Relaxed structures: PrAgSb2

Films of PrAgSb2 with (100) faces were cut to different thicknesses. Each has the bulk's composition, and bare surfaces. The in-plane lattice was held at the bulk's, and all atoms relaxed.

PrAgSb2 (P4/nmm), spin-polarized, relaxed in PBEsol:
{"group": "P4/nmm", "origin": 2, "cell": {"a": 4.33, "c": 10.362}, "sites": [["Ag", "2a", 0.25, 0.75, 0], ["Pr", "2c", 0.25, 0.25, 0.739], ["Sb", "2b", 0.25, 0.75, 0.5], ["Sb", "2c", 0.25, 0.25, 0.179]]}

PrAgSb2 (P4/nmm), spin-polarized, relaxed in r2SCAN:
{"group": "P4/nmm", "origin": 2, "cell": {"a": 4.365, "c": 10.923}, "sites": [["Ag", "2a", 0.25, 0.75, 0], ["Pr", "2c", 0.25, 0.25, 0.7374], ["Sb", "2b", 0.25, 0.75, 0.5], ["Sb", "2c", 0.25, 0.25, 0.1718]]}

The (100) surface of PrAgSb2 (P4/nmm), 4.3 Å film, spin-polarized, relaxed in PBEsol:
8
Lattice="4.3298 0 0 0 10.3621 0 0 0 15.1648" pbc="T T F"
Sb 2.165 9.106 6.038
Ag 0 0.306 6.471
Sb 0 5.047 6.618
Pr 2.165 2.515 7.216
Pr 0 7.847 7.949
Sb 2.165 5.315 8.547
Ag 2.165 10.056 8.693
Sb 0 1.256 9.127

The (100) surface of PrAgSb2 (P4/nmm), 6.5 Å film, spin-polarized, relaxed in PBEsol:
12
Lattice="4.3298 0 0 0 10.3621 0 0 0 17.3297" pbc="T T F"
Sb 2.165 8.741 6.298
Pr 2.165 2.634 6.539
Sb 0 5.046 6.498
Ag 0 10.335 6.769
Sb 0 2.072 8.665
Sb 2.165 5.095 8.665
Pr 0 7.584 8.665
Ag 2.165 10.302 8.665
Ag 0 10.335 10.561
Pr 2.165 2.634 10.791
Sb 0 5.046 10.832
Sb 2.165 8.741 11.031
